Relaxed structures: Li3Al2Sb2

In Li3Al2Sb2, every Sb atom was replaced by As or Bi. Each began in the structure of Li3Al2Sb2, and the atoms and the lattice relaxed within its symmetry.

Li3Al2Bi2 (C2/m), held on the lattice of Li3Al2Sb2, relaxed in PBEsol (VASP):
{"group": "C2/m", "cell": {"a": 14.273, "b": 4.009, "c": 5.462, "beta": 111.83}, "sites": [["Al", "4i", 0.1985, 0, 0.8186], ["Bi", "4i", 0.0926, 0.5, 0.4068], ["Li", "2a", 0, 0, 0], ["Li", "4i", 0.2026, 0, 0.3095]]}
